Crystal record: CuScGaTe4 (P222)

CuScGaTe4 was derived from MgGa2Te4 (P-42m) by replacing Mg by Cu, then replacing 50% of the Ga by In in an ordered pattern, then replacing In by Sc.

The geometry is from r2SCAN (VASP, 500 eV cutoff) under symmetry constraints. Single-point runs followed with the hybrid HSE06 (VASP). Values from PBEsol (GPAW) follow a separate relaxation.

Computing times, on virtual CPUs of a shared Intel Xeon server
Method | k-points | One run
r2SCAN (VASP) | 6×6×6 | not given
r2SCAN (GPAW) | 6×6×6 | 7.7 min on 8 CPUs
PBEsol (GPAW) | 6×6×6 | 6.9 min on 2 CPUs
TASK (VASP) | 6×6×6 | not given
LAK (VASP) | 6×6×6 | not given
HSE06 (VASP) | 6×6×6 | not given
One run is the wall time to compute the 7-atom cell from scratch, at fixed geometry with those k-points, plus any analysis of its bands, orbitals and charges, which differs between methods. HSE06 (VASP) takes its exact exchange from every second k-point along each axis.

HSE06 tends to make a metal's bands too wide and its moments too large, so a GGA is often nearer to measurement. The density of states is a broadened average over interpolated bands, and can be 20% or more from the value at the Fermi level itself.

Property | Method and value
Formation energy (eV/atom) | r2SCAN gives −0.498, PBEsol gives −0.339
Volume per atom (Å³) | r2SCAN gives 32.37, PBEsol gives 30.62
Density of states at E_F (states/eV per atom) | r2SCAN gives 0.63, HSE06 gives 0.48, PBEsol gives 0.59

It has no band gap in r2SCAN, and the states at the Fermi level are mainly Te p and Cu d. It has none in HSE06 either. Local-orbital LDA in the program SIESTA has no result, as it relaxes the crystal to another structure. The machine-learned potential SevenNet-0 has no result, as it relaxes the crystal to another structure.

The crystal is orthorhombic (P222). Its primitive cell in extended XYZ format, in Å:
7
Lattice="0 -5.478 0 -6.4989 0 0 0 0 -6.3642" pbc="T T T"
Cu 0 0 0
Sc -3.249 0 -3.182
Ga 0 -2.739 -3.182
Te -4.951 -4.055 -4.88
Te -4.951 -1.423 -1.484
Te -1.548 -1.423 -4.88
Te -1.548 -4.055 -1.484